Relaxed structures: KNO2

In KNO2, every K atom was replaced by Li, Na or Cs. Each began in the structure of KNO2, and the atoms and the lattice relaxed within its symmetry.

KNO2 (Imm2), relaxed in PBEsol (Quantum ESPRESSO):
{"group": "Imm2", "cell": {"a": 4.069, "b": 5.768, "c": 6.236}, "sites": [["K", "2a", 0, 0, 0.0215], ["N", "2a", 0, 0, 0.5565], ["O", "4d", 0, 0.1849, 0.448]]}

KNO2 (Imm2), relaxed in GAM (VASP):
{"group": "Imm2", "cell": {"a": 4.107, "b": 5.819, "c": 6.325}, "sites": [["K", "2b", 0, 0.5, 0.0331], ["N", "2b", 0, 0.5, 0.4974], ["O", "4d", 0, 0.3175, 0.6031]]}

KNO2 (Imm2), relaxed in LDA (GPAW):
{"group": "Imm2", "cell": {"a": 3.873, "b": 5.674, "c": 6.062}, "sites": [["K", "2a", 0, 0, 0.9692], ["N", "2a", 0, 0, 0.5049], ["O", "4d", 0, 0.1863, 0.3946]]}

KNO2 (Imm2), relaxed in revPBE0 (VASP):
{"group": "Imm2", "cell": {"a": 4.245, "b": 5.902, "c": 6.442}, "sites": [["K", "2a", 0, 0, 0.0221], ["N", "2a", 0, 0, 0.5534], ["O", "4d", 0, 0.1798, 0.4492]]}

KNO2 (Imm2), relaxed in AM05 (SIESTA):
{"group": "Imm2", "cell": {"a": 4.126, "b": 5.755, "c": 6.285}, "sites": [["K", "2a", 0, 0, 0.9723], ["N", "2a", 0, 0, 0.5036], ["O", "4d", 0, 0.1867, 0.3937]]}

LiNO2 (Imm2), relaxed in HSE06 (VASP):
{"group": "Imm2", "cell": {"a": 3.23, "b": 5.07, "c": 5.04}, "sites": [["Li", "2b", 0, 0.5, 0.9767], ["N", "2b", 0, 0.5, 0.4262], ["O", "4d", 0, 0.2932, 0.5615]]}

LiNO2 (Imm2), relaxed in PBEsol (Quantum ESPRESSO):
{"group": "Imm2", "cell": {"a": 3.196, "b": 5.076, "c": 4.994}, "sites": [["Li", "2b", 0, 0.5, 0.0285], ["N", "2b", 0, 0.5, 0.4774], ["O", "4d", 0, 0.292, 0.6154]]}

LiNO2 (Imm2), relaxed in GAM (VASP):
{"group": "Imm2", "cell": {"a": 3.313, "b": 5.142, "c": 5.083}, "sites": [["Li", "2a", 0, 0, 0.0217], ["N", "2a", 0, 0, 0.5734], ["O", "4d", 0, 0.2046, 0.4394]]}

LiNO2 (Imm2), relaxed in LDA (GPAW):
{"group": "Imm2", "cell": {"a": 3.071, "b": 5.001, "c": 4.911}, "sites": [["Li", "2b", 0, 0.5, 0.028], ["N", "2b", 0, 0.5, 0.4768], ["O", "4d", 0, 0.2908, 0.6159]]}

LiNO2 (Imm2), relaxed in revPBE0 (VASP):
{"group": "Imm2", "cell": {"a": 3.326, "b": 5.134, "c": 5.078}, "sites": [["Li", "2a", 0, 0, 0.0245], ["N", "2a", 0, 0, 0.5728], ["O", "4d", 0, 0.2047, 0.4384]]}

LiNO2 (Imm2), relaxed in AM05 (SIESTA):
{"group": "Imm2", "cell": {"a": 3.249, "b": 5.127, "c": 5.013}, "sites": [["Li", "2b", 0, 0.5, 0.0225], ["N", "2b", 0, 0.5, 0.478], ["O", "4d", 0, 0.2926, 0.6181]]}

NaNO2 (Imm2), relaxed in GAM (VASP):
{"group": "Imm2", "cell": {"a": 3.617, "b": 5.445, "c": 5.606}, "sites": [["N", "2a", 0, 0, 0.5633], ["Na", "2a", 0, 0, 0.0249], ["O", "4d", 0, 0.1942, 0.4429]]}

NaNO2 (Imm2), relaxed in LDA (GPAW):
{"group": "Imm2", "cell": {"a": 3.383, "b": 5.32, "c": 5.374}, "sites": [["N", "2a", 0, 0, 0.5662], ["Na", "2a", 0, 0, 0.0272], ["O", "4d", 0, 0.1978, 0.4403]]}

NaNO2 (Imm2), relaxed in revPBE0 (VASP):
{"group": "Imm2", "cell": {"a": 3.692, "b": 5.471, "c": 5.655}, "sites": [["N", "2a", 0, 0, 0.5622], ["Na", "2a", 0, 0, 0.0269], ["O", "4d", 0, 0.1932, 0.4425]]}

NaNO2 (Imm2), relaxed in AM05 (SIESTA):
{"group": "Imm2", "cell": {"a": 3.627, "b": 5.455, "c": 5.551}, "sites": [["N", "2b", 0, 0.5, 0.4348], ["Na", "2b", 0, 0.5, 0.9713], ["O", "4d", 0, 0.3038, 0.56]]}

CsNO2 (Imm2), relaxed in HSE06 (VASP):
{"group": "Imm2", "cell": {"a": 4.707, "b": 6.211, "c": 7.082}, "sites": [["Cs", "2a", 0, 0, 0.0186], ["N", "2a", 0, 0, 0.5479], ["O", "4d", 0, 0.1708, 0.4538]]}

CsNO2 (Imm2), relaxed in PBEsol (Quantum ESPRESSO):
{"group": "Imm2", "cell": {"a": 4.638, "b": 6.124, "c": 6.978}, "sites": [["Cs", "2b", 0, 0.5, 0.9828], ["N", "2b", 0, 0.5, 0.4502], ["O", "4d", 0, 0.3254, 0.5465]]}

CsNO2 (Imm2), relaxed in GAM (VASP):
{"group": "Imm2", "cell": {"a": 4.7, "b": 6.199, "c": 7.099}, "sites": [["Cs", "2a", 0, 0, 0.9624], ["N", "2a", 0, 0, 0.496], ["O", "4d", 0, 0.1717, 0.4025]]}

CsNO2 (Imm2), relaxed in LDA (GPAW):
{"group": "Imm2", "cell": {"a": 4.437, "b": 6.04, "c": 6.808}, "sites": [["Cs", "2a", 0, 0, 0.0172], ["N", "2a", 0, 0, 0.5507], ["O", "4d", 0, 0.1754, 0.4531]]}

CsNO2 (Imm2), relaxed in revPBE0 (VASP):
{"group": "Imm2", "cell": {"a": 4.83, "b": 6.312, "c": 7.214}, "sites": [["Cs", "2b", 0, 0.5, 0.9811], ["N", "2b", 0, 0.5, 0.4532], ["O", "4d", 0, 0.3315, 0.5458]]}

CsNO2 (Imm2), relaxed in AM05 (SIESTA):
{"group": "Imm2", "cell": {"a": 4.661, "b": 6.047, "c": 6.926}, "sites": [["Cs", "2b", 0, 0.5, 0.0287], ["N", "2b", 0, 0.5, 0.5031], ["O", "4d", 0, 0.3218, 0.6025]]}
